Mo2TiS5Se (Cm)

This crystal was modelled from Hf2TiS5Se (Cm; itself made from HfS2 by substitution) by replacing Hf by Mo.

Method
The DFT code relaxed the cell in r2SCAN+rVV10, with the DFT code's soft PAW datasets, plane waves to 500 eV, Gaussian smearing of 0.1 eV. A copy was also relaxed with rVV10.

Computing times, on virtual CPUs of a shared AMD EPYC server
Method | k-points | One run
r2SCAN+rVV10 | 9×9×4 | 2.2 min on 1 CPU
rVV10 | 9×9×4 | 85 s on 1 CPU
r2SCAN | 9×9×4 | 82 s on 1 CPU
One run is the wall time to compute the 9-atom cell from scratch, at fixed geometry with those k-points, plus any analysis of its bands, orbitals and charges, which differs between methods.

The formation energy's elemental references include the S8 molecule. The density of states is a broadened average over interpolated bands, and can be 20% or more from the value at the Fermi level itself.

Properties
Property | r2SCAN+rVV10 | rVV10
Formation energy (eV/atom) | −1.062 | −0.952
Volume per atom (Å³) | 18.98 | 19.41
Bulk modulus (GPa) | n/a | 47
Density of states at E_F (states/eV per atom) | 0.27 | 0.32
Shear modulus (GPa) | n/a | 28
Highest phonon at Γ (cm⁻¹) | 455 | 428

It has no band gap in r2SCAN+rVV10, and the states at the Fermi level are mainly S p and Mo d.

Stability
At 0 K, r2SCAN+rVV10 finds no imaginary vibration at the zone centre.

Structure
The crystal is monoclinic (Cm). Its primitive cell in extended XYZ format, in Å:
9
Lattice="0 -3.2646 0 6.6021 1.6323 -0.2783 -2.6255 0 8.0382" pbc="T T T"
S 3.113 0 2.804
S 2.039 0 7.636
S 4.589 -1.632 5.231
S 1.566 -1.632 0.189
S 1.023 -1.632 5.027
Ti 1.446 -1.632 2.679
Se -0.507 0 2.38
Mo 3.775 -1.632 7.465
Mo 2.839 0 5.389